Relaxed structures: ScGa3Al2N6

One point defect at a time was put into ScGa3Al2N6: Al vacancy (site 1 of 2); Ga interstitial. The perfect cell has 48 atoms. Its lattice was held, and the atoms relaxed.

A neutral Al vacancy (site 1 of 2) in ScGa3Al2N6 (R3), 48-atom cell, spin-polarized, relaxed in r2SCAN:
{"group": "R3", "cell": {"a": 11.183, "c": 15.25}, "sites": [["Al", "3a", 0, 0, 0.9967], ["Al", "9b", 0.1642, 0.3362, 0.3342], ["Al", "9b", 0.1659, 0.83, 0.6698], ["Ga", "9b", 0.0009, 0.3288, 0.5007], ["Ga", "9b", 0.001, 0.8281, 0.5008], ["Ga", "9b", 0.0054, 0.8403, 0.1643], ["Ga", "9b", 0.1669, 0.1634, 0.8331], ["N", "3a", 0, 0, 0.121], ["N", "3a", 0, 0, 0.4887], ["N", "3a", 0, 0, 0.792], ["N", "9b", 0.0006, 0.8147, 0.6302], ["N", "9b", 0.0042, 0.3181, 0.6285], ["N", "9b", 0.0193, 0.8387, 0.2893], ["N", "9b", 0.1663, 0.1534, 0.9613], ["N", "9b", 0.1666, 0.3346, 0.7974], ["N", "9b", 0.1666, 0.3336, 0.4574], ["N", "9b", 0.1669, 0.335, 0.126], ["Sc", "3a", 0, 0, 0.6531], ["Sc", "9b", 0.1666, 0.3367, 0.9908]]}

A neutral Al vacancy (site 1 of 2) in ScGa3Al2N6 (R3), 48-atom cell, spin-polarized, relaxed in PBEsol:
{"group": "R3", "cell": {"a": 11.18, "c": 15.249}, "sites": [["Al", "3a", 0, 0, 0.9964], ["Al", "9b", 0.1636, 0.3343, 0.3336], ["Al", "9b", 0.1666, 0.8299, 0.6697], ["Ga", "9b", 0.0008, 0.8276, 0.5011], ["Ga", "9b", 0.0008, 0.3291, 0.5005], ["Ga", "9b", 0.0055, 0.8405, 0.1652], ["Ga", "9b", 0.1672, 0.1642, 0.8328], ["N", "3a", 0, 0, 0.1208], ["N", "3a", 0, 0, 0.4913], ["N", "3a", 0, 0, 0.7916], ["N", "9b", 0.0007, 0.8155, 0.6306], ["N", "9b", 0.0041, 0.319, 0.6283], ["N", "9b", 0.018, 0.8398, 0.2898], ["N", "9b", 0.1661, 0.1546, 0.9608], ["N", "9b", 0.1667, 0.3348, 0.7971], ["N", "9b", 0.1667, 0.3334, 0.4575], ["N", "9b", 0.1669, 0.3352, 0.1258], ["Sc", "3a", 0, 0, 0.6532], ["Sc", "9b", 0.1678, 0.3382, 0.9906]]}

A neutral Al vacancy (site 1 of 2) in ScGa3Al2N6 (R3), 48-atom cell, spin-polarized, relaxed in r2SCAN+rVV10:
{"group": "R3", "cell": {"a": 11.167, "c": 15.223}, "sites": [["Al", "3a", 0, 0, 0.9966], ["Al", "9b", 0.1639, 0.3357, 0.3342], ["Al", "9b", 0.1658, 0.8298, 0.67], ["Ga", "9b", 0.0009, 0.3288, 0.5007], ["Ga", "9b", 0.0009, 0.8279, 0.5008], ["Ga", "9b", 0.0056, 0.8406, 0.1644], ["Ga", "9b", 0.1669, 0.1635, 0.8331], ["N", "3a", 0, 0, 0.1209], ["N", "3a", 0, 0, 0.4886], ["N", "3a", 0, 0, 0.7917], ["N", "9b", 0.0004, 0.8144, 0.6302], ["N", "9b", 0.0043, 0.3182, 0.6286], ["N", "9b", 0.0196, 0.8403, 0.2895], ["N", "9b", 0.1662, 0.1536, 0.9613], ["N", "9b", 0.1666, 0.3336, 0.4575], ["N", "9b", 0.1668, 0.3347, 0.7977], ["N", "9b", 0.1668, 0.335, 0.1259], ["Sc", "3a", 0, 0, 0.653], ["Sc", "9b", 0.1668, 0.3372, 0.9905]]}

A neutral Ga interstitial in ScGa3Al2N6 (R3), 48-atom cell, spin-polarized, relaxed in r2SCAN:
49
Lattice="0 -6.4566 -5.0834 -5.5916 3.2283 -5.0834 5.5916 3.2283 -5.0834" pbc="T T T"
N 0.074 -0.032 -13.321
Ga -0.943 1.524 -12.689
Ga 1.848 0.029 -12.547
N 2.833 -1.662 -12.43
N -0.707 -1.633 -10.75
N -1.007 1.439 -10.704
N 1.766 0.204 -10.619
Sc -2.779 -1.714 -10.408
Sc 0.064 3.235 -10.425
Sc 2.808 -1.616 -10.273
Al -2.797 1.598 -10.171
Al 0.015 -0.032 -10.108
N -2.769 -1.773 -8.339
N 0.142 3.275 -8.339
N -0.009 -3.288 -8.233
N 0.021 -0.085 -8.179
N -2.78 1.587 -8.218
N 2.763 1.596 -8.209
N 2.807 -1.642 -8.148
Ga -3.74 -0.184 -7.882
Ga -0.788 1.655 -7.874
Ga 1.848 -3.196 -7.594
Ga -0.968 -1.709 -7.618
Ga 1.921 -0.042 -7.559
Ga 4.613 1.685 -7.599
Ga -0.799 4.816 -7.612
Ga -0.724 -4.83 -7.327
Ga 1.779 3.039 -7.342
Al -2.809 1.612 -6.149
N -3.591 -0.108 -5.996
N -0.944 1.853 -5.983
N -3.867 3.097 -5.907
N -1.025 -1.81 -5.68
N 4.571 1.771 -5.652
N 1.781 -3.114 -5.609
N 2.011 -0.01 -5.581
N 1.754 2.994 -5.46
N -0.662 -4.857 -5.45
Sc -0.144 0.043 -5.262
Al -2.787 -1.552 -5.062
Al -0.033 3.19 -5.054
Al 0.001 -3.206 -4.993
Al 2.831 1.578 -4.986
Al -5.52 3.177 -5.046
Ga -2.449 1.031 -4.013
N -0.048 0.044 -3.159
N -0.066 -3.218 -3.082
N 2.878 1.634 -3.061
Ga 1.792 0.063 -2.747

A neutral Ga interstitial in ScGa3Al2N6 (R3), 48-atom cell, spin-polarized, relaxed in PBEsol:
49
Lattice="0 -6.455 -5.083 -5.5902 3.2275 -5.083 5.5902 3.2275 -5.083" pbc="T T T"
N 0.069 -0.031 -13.307
Ga -0.942 1.53 -12.684
Ga 1.849 0.023 -12.554
N 2.839 -1.657 -12.442
N -0.728 -1.635 -10.744
N -1 1.449 -10.697
N 1.771 0.182 -10.62
Sc -2.787 -1.719 -10.41
Sc 0.059 3.24 -10.431
Sc 2.81 -1.621 -10.276
Al -2.795 1.598 -10.167
Al 0.012 -0.036 -10.108
Al 0.068 6.397 -10.115
N 0.14 3.29 -8.352
N -2.77 -1.776 -8.348
N -0.007 -3.274 -8.225
N 2.809 -1.638 -8.154
N 0.024 -0.082 -8.176
N -2.784 1.588 -8.214
N 2.761 1.615 -8.217
Ga -3.744 -0.188 -7.889
Ga -0.785 1.664 -7.89
Ga 1.85 -3.189 -7.589
Ga -0.972 -1.699 -7.622
Ga 1.925 -0.036 -7.57
Ga 4.609 1.691 -7.598
Ga -0.811 4.816 -7.607
Ga -0.716 -4.803 -7.309
Ga 1.765 3.051 -7.341
Al -2.796 1.589 -6.155
N -3.598 -0.115 -5.992
N -0.934 1.841 -5.985
N -3.859 3.065 -5.878
N -1.022 -1.797 -5.681
N 4.566 1.769 -5.652
N 1.784 -3.118 -5.603
N 2.007 -0.009 -5.585
N 1.752 3.005 -5.457
N -0.664 -4.855 -5.433
Sc -0.112 0.039 -5.295
Al -2.792 -1.565 -5.072
Al 0.001 -3.195 -4.984
Al 2.826 1.58 -4.98
Al -0.042 3.189 -5.045
Ga -2.376 0.957 -4.005
N -0.076 0.065 -3.179
N -0.072 -3.208 -3.073
N 2.868 1.634 -3.051
Ga 1.775 0.062 -2.736

A neutral Ga interstitial in ScGa3Al2N6 (R3), 48-atom cell, spin-polarized, relaxed in r2SCAN+rVV10:
49
Lattice="0 -6.447 -5.0744 -5.5833 3.2235 -5.0744 5.5833 3.2235 -5.0744" pbc="T T T"
N 0.075 -0.032 -13.294
Ga -0.94 1.521 -12.665
Ga 1.847 0.027 -12.523
N 2.831 -1.662 -12.403
N -0.704 -1.629 -10.73
N -1.004 1.438 -10.682
N 1.765 0.203 -10.596
Sc -2.775 -1.715 -10.399
Sc 0.068 3.232 -10.415
Sc 2.804 -1.614 -10.25
Al -2.793 1.596 -10.154
Al 0.015 -0.032 -10.087
N -2.763 -1.777 -8.331
N 0.147 3.273 -8.33
N -0.011 -3.284 -8.216
N 0.02 -0.085 -8.159
N -2.776 1.584 -8.207
N 2.758 1.596 -8.194
N 2.803 -1.64 -8.129
Ga -3.732 -0.188 -7.878
Ga -0.787 1.657 -7.867
Ga 1.843 -3.191 -7.579
Ga -0.968 -1.708 -7.604
Ga 4.606 1.685 -7.586
Ga -0.795 4.808 -7.598
Ga 1.918 -0.04 -7.544
Ga -0.723 -4.825 -7.311
Ga 1.777 3.035 -7.326
Al -2.805 1.606 -6.145
N -3.581 -0.113 -5.992
N -0.944 1.857 -5.977
N -3.866 3.088 -5.901
N -1.023 -1.808 -5.669
N 1.778 -3.11 -5.597
N 2.006 -0.009 -5.569
N 4.563 1.769 -5.641
N -0.66 -4.85 -5.434
N 1.751 2.99 -5.445
Sc -0.147 0.047 -5.261
Al -2.782 -1.55 -5.051
Al 0 -3.2 -4.981
Al 2.827 1.576 -4.973
Al -5.51 3.171 -5.033
Al -0.035 3.186 -5.042
Ga -2.453 1.038 -4.008
N -0.052 0.045 -3.159
N -0.067 -3.212 -3.071
N 2.875 1.632 -3.05
Ga 1.786 0.061 -2.749
